Relaxed structures: SrCaTe2

In SrCaTe2, every Sr atom was replaced by Mg or Ba. Each began in the structure of SrCaTe2, and the atoms and the lattice relaxed within its symmetry.

SrCaTe2 (P4/mmm), relaxed in r2SCAN-L (VASP):
{"group": "P4/mmm", "cell": {"a": 4.616, "c": 6.527}, "sites": [["Ca", "1d", 0.5, 0.5, 0.5], ["Sr", "1a", 0, 0, 0], ["Te", "1b", 0, 0, 0.5], ["Te", "1c", 0.5, 0.5, 0]]}

SrCaTe2 (P4/mmm), relaxed in PBEsol+D3 (SIESTA):
{"group": "P4/mmm", "cell": {"a": 4.545, "c": 6.428}, "sites": [["Ca", "1d", 0.5, 0.5, 0.5], ["Sr", "1a", 0, 0, 0], ["Te", "1b", 0, 0, 0.5], ["Te", "1c", 0.5, 0.5, 0]]}

MgCaTe2 (P4/mmm), relaxed in r2SCAN-L (VASP):
{"group": "P4/mmm", "cell": {"a": 4.356, "c": 6.166}, "sites": [["Ca", "1d", 0.5, 0.5, 0.5], ["Mg", "1a", 0, 0, 0], ["Te", "1b", 0, 0, 0.5], ["Te", "1c", 0.5, 0.5, 0]]}

MgCaTe2 (P4/mmm), relaxed in PBEsol+D3 (SIESTA):
{"group": "P4/mmm", "cell": {"a": 4.319, "c": 6.118}, "sites": [["Ca", "1d", 0.5, 0.5, 0.5], ["Mg", "1a", 0, 0, 0], ["Te", "1b", 0, 0, 0.5], ["Te", "1c", 0.5, 0.5, 0]]}

BaCaTe2 (P4/mmm), relaxed in r2SCAN-L (VASP):
{"group": "P4/mmm", "cell": {"a": 4.768, "c": 6.737}, "sites": [["Ba", "1a", 0, 0, 0], ["Ca", "1d", 0.5, 0.5, 0.5], ["Te", "1b", 0, 0, 0.5], ["Te", "1c", 0.5, 0.5, 0]]}

BaCaTe2 (P4/mmm), relaxed in PBEsol+D3 (SIESTA):
{"group": "P4/mmm", "cell": {"a": 4.692, "c": 6.636}, "sites": [["Ba", "1a", 0, 0, 0], ["Ca", "1d", 0.5, 0.5, 0.5], ["Te", "1b", 0, 0, 0.5], ["Te", "1c", 0.5, 0.5, 0]]}

BaCaTe2 (P4/mmm), held on the lattice of SrCaTe2, relaxed in r2SCAN (VASP):
{"group": "P4/mmm", "cell": {"a": 4.64, "c": 6.561}, "sites": [["Ba", "1a", 0, 0, 0], ["Ca", "1d", 0.5, 0.5, 0.5], ["Te", "1b", 0, 0, 0.5], ["Te", "1c", 0.5, 0.5, 0]]}

BaCaTe2 (P4/mmm), held on the lattice of SrCaTe2, relaxed in PBEsol (VASP):
{"group": "P4/mmm", "cell": {"a": 4.575, "c": 6.468}, "sites": [["Ba", "1a", 0, 0, 0], ["Ca", "1d", 0.5, 0.5, 0.5], ["Te", "1b", 0, 0, 0.5], ["Te", "1c", 0.5, 0.5, 0]]}

BaCaTe2 (P4/mmm), held on the lattice of SrCaTe2, relaxed in r2SCAN-L (VASP):
{"group": "P4/mmm", "cell": {"a": 4.616, "c": 6.527}, "sites": [["Ba", "1a", 0, 0, 0], ["Ca", "1d", 0.5, 0.5, 0.5], ["Te", "1b", 0, 0, 0.5], ["Te", "1c", 0.5, 0.5, 0]]}

BaCaTe2 (P4/mmm), held on the lattice of SrCaTe2, relaxed in PBEsol+D3 (SIESTA):
{"group": "P4/mmm", "cell": {"a": 4.545, "c": 6.428}, "sites": [["Ba", "1a", 0, 0, 0], ["Ca", "1d", 0.5, 0.5, 0.5], ["Te", "1b", 0, 0, 0.5], ["Te", "1c", 0.5, 0.5, 0]]}
